Monoclinic Ag3Al5 from first principles

The starting structure is a calculated one from the Alexandria database (agm003264427).

How was it computed?
We optimised the atoms and lattice with plane-wave r2SCAN in our DFT code, keeping the symmetry. For comparison we relaxed it with PBEsol (our DFT code) and the machine-learned potential PET-MAD-S 1.6.

Computing times, on virtual CPUs of a shared AMD EPYC server
Method | k-points | One run
r2SCAN (our DFT code) | 12×7×12 | 4.6 min on 1 CPU
r2SCAN (GPAW) | 12×7×12 | not given
PBEsol (our DFT code) | 12×7×12 | 1.9 min on 1 CPU
r2SCAN+D3(BJ)-ATM+SOC (our DFT code) | 12×7×12 | 1.7 min on 4 CPUs
HSE06 (our DFT code) | 10×6×10 | 76 s on 8 CPUs
PET-MAD-S 1.6 | n/a | under 1 s on 1 CPU
One run is the wall time to compute the 8-atom cell from scratch, at fixed geometry with those k-points, plus any analysis of its bands, orbitals and charges, which differs between methods.

The density of states is a broadened average over interpolated bands, and can be 20% or more from the value at the Fermi level itself.

Where are the atoms?
Monoclinic, Cm (No. 8), with a = 17.906 Å, b = 2.922 Å, c = 5.017 Å, β = 95.4°
Al 2a (0.2524, 0, 0.757), 2a (0.3771, 0, 0.131), 2a (0.6252, 0, 0.876), 2a (0.7523, 0, 0.251), 2a (0.8760, 0, 0.628)
Ag 2a (0.0003, 0, 0.003), 2a (0.1322, 0, 0.383), 2a (0.4979, 0, 0.506)

What does the calculation predict?
Property | r2SCAN | PBEsol | PET-MAD-S 1.6
Formation energy (eV/atom) | −0.023 | −0.067 | −0.024
Volume per atom (Å³) | 16.34 | 16.22 | 16.35
Bulk modulus (GPa) | n/a | 99 | 90
Density of states at E_F (states/eV per atom) | 0.24 | 0.26 | n/a
Highest phonon at Γ (cm⁻¹) | n/a | 341 | 322

It has no band gap in r2SCAN. It has none in HSE06 either.

What is known of its stability?
At 0 K, PBEsol finds no imaginary vibration at the zone centre.